Computed properties of Ag2Zn3Ga3 (R32)

This crystal was modelled from Ag2Zn3Al3 (R32) by replacing Al by Ga.

The geometry is from r2SCAN (500 eV cutoff) under symmetry constraints. Values from the hybrid HSE06, PBEsol and the machine-learned potential PET-OMat-S follow a separate relaxation.

Computing times, on virtual CPUs of a shared AMD EPYC server
Method | k-points | One run
r2SCAN | 7×7×7 | 75 s on 1 CPU
PBEsol | 7×7×7 | 40 s on 1 CPU
HSE06 | 6×6×6 | 99 s on 4 CPUs
PET-OMat-S | n/a | under 1 s on 1 CPU
One run is the wall time to compute the 8-atom cell from scratch, at fixed geometry with those k-points, plus any analysis of its bands, orbitals and charges, which differs between methods.

r2SCAN: This metal's shear constants change too much with the k-mesh or smearing to give. HSE06 tends to make a metal's bands too wide and its moments too large, so a GGA is often nearer to measurement. The density of states is a broadened average over interpolated bands, and can be 20% or more from the value at the Fermi level itself.

The crystal is trigonal, R32 (No. 155, hexagonal axes), with a = 7.159 Å, c = 8.689 Å. Its sites are Ga 9e (0, 0.7453, 1/2); Zn 9d (0, 0.2486, 0); Ag 6c (0, 0, 1/4).

Formation energy (eV/atom): r2SCAN gives 0.043, HSE06 gives −0.014, PBEsol gives −0.021, PET-OMat-S gives −0.005
Volume per atom (Å³): r2SCAN gives 16.07, HSE06 gives 16.59, PBEsol gives 15.76, PET-OMat-S gives 16.95
Bulk modulus (GPa): r2SCAN gives 89, HSE06 gives 78, PBEsol gives 93, PET-OMat-S gives 67
Density of states at E_F (states/eV per atom): r2SCAN gives 0.17, HSE06 gives 0.13, PBEsol gives 0.18
Highest phonon at Γ (cm⁻¹): HSE06 gives 248, PBEsol gives 257, PET-OMat-S gives 226

It has no band gap in r2SCAN. It has none in HSE06 either.

At 0 K, PBEsol finds no imaginary vibration at the zone centre. In r2SCAN it is unstable against its elements.